Relaxed structures: TaWN2

The amount of O in TaWN2 was varied, by putting it in place of one N atom in cells of 36, 16 and 8 atoms. In each cell the atoms and the lattice relaxed.

O substituting for N in TaWN2 (P-6m2), 5.56% O, relaxed in r2SCAN (VASP):
{"group": "R3m", "cell": {"a": 8.702, "c": 17.478}, "sites": [["N", "3a", 0, 0, 0.0288], ["N", "3a", 0, 0, 0.1892], ["N", "3a", 0, 0, 0.5283], ["N", "3a", 0, 0, 0.698], ["N", "3a", 0, 0, 0.8596], ["N", "18c", 0.0017, 0.3347, 0.528], ["N", "18c", 0.0042, 0.3369, 0.0299], ["O", "3a", 0, 0, 0.3379], ["Ta", "9b", 0.2209, 0.1105, 0.6128], ["Ta", "9b", 0.2213, 0.4426, 0.9412], ["Ta", "9b", 0.2217, 0.1109, 0.9453], ["W", "9b", 0.2187, 0.4375, 0.4453], ["W", "9b", 0.2204, 0.4408, 0.7769], ["W", "9b", 0.2204, 0.4408, 0.1155]]}

O substituting for N in TaWN2 (P-6m2), 5.56% O, relaxed in PBE (VASP):
{"group": "R3m", "cell": {"a": 8.739, "c": 17.538}, "sites": [["N", "3a", 0, 0, 0.0287], ["N", "3a", 0, 0, 0.1896], ["N", "3a", 0, 0, 0.5275], ["N", "3a", 0, 0, 0.6978], ["N", "3a", 0, 0, 0.8596], ["N", "18c", 0.0016, 0.3347, 0.528], ["N", "18c", 0.0039, 0.3366, 0.03], ["O", "3a", 0, 0, 0.3386], ["Ta", "9b", 0.2208, 0.1104, 0.6127], ["Ta", "9b", 0.2212, 0.4423, 0.9414], ["Ta", "9b", 0.2217, 0.1108, 0.9452], ["W", "9b", 0.2192, 0.4384, 0.4452], ["W", "9b", 0.2198, 0.4396, 0.1154], ["W", "9b", 0.2206, 0.4411, 0.777]]}

O substituting for N in TaWN2 (P-6m2), 12.5% O, relaxed in r2SCAN (VASP):
{"group": "P3m1", "cell": {"a": 5.816, "c": 5.828}, "sites": [["N", "1b", "1/3", "2/3", 0.2331], ["N", "3d", 0.3311, 0.1655, 0.7511], ["N", "3d", 0.3326, 0.1663, 0.2586], ["O", "1b", "1/3", "2/3", 0.7292], ["Ta", "1a", 0, 0, 0.4976], ["Ta", "3d", 0.5016, 0.0032, 0.4994], ["W", "1a", 0, 0, 0.9971], ["W", "3d", 0.5129, 0.0257, 0.0052]]}

O substituting for N in TaWN2 (P-6m2), 12.5% O, relaxed in PBE (VASP):
{"group": "P3m1", "cell": {"a": 5.84, "c": 5.853}, "sites": [["N", "1c", "2/3", "1/3", 0.7678], ["N", "3d", 0.166, 0.332, 0.247], ["N", "3d", 0.1663, 0.3326, 0.7423], ["O", "1c", "2/3", "1/3", 0.2775], ["Ta", "1a", 0, 0, 0.5011], ["Ta", "3d", 0.0034, 0.5017, 0.5009], ["W", "1a", 0, 0, 0.0015], ["W", "3d", 0.0222, 0.5111, 0.9938]]}

O substituting for N in TaWN2 (P-6m2), 25% O, relaxed in r2SCAN (VASP):
8
Lattice="2.8935 0 0 -1.4467 2.5058 0 0 0 13.1026" pbc="T T T"
N 1.447 0.835 1.315
Ta 0 0 2.813
O 1.447 0.835 4.024
W 0 0 7.309
N 1.447 0.835 8.704
Ta 0 0 10.148
N 1.447 0.835 11.613
W 0 0 13.037

O substituting for N in TaWN2 (P-6m2), 25% O, relaxed in PBE (VASP):
8
Lattice="2.9082 0 0 -1.4541 2.5186 0 0 0 13.4227" pbc="T T T"
N 1.454 0.84 1.303
Ta 0 0 2.803
O 1.454 0.84 4.018
W 0 0 7.599
N 1.454 0.84 8.991
Ta 0 0 10.441
N 1.454 0.84 11.909
W 0 0 13.339

O substituting for N in TaWN2 (P-6m2), 25% O, relaxed in LDA (Quantum ESPRESSO):
8
Lattice="2.8638 0 0 -1.4319 2.4801 0 0 0 12.6201" pbc="T T T"
N 1.432 0.827 1.326
Ta 0 0 2.791
O 1.432 0.827 4.006
W 0 0 6.921
N 1.432 0.827 8.288
Ta 0 0 9.719
N 1.432 0.827 11.167
W 0 0 12.572
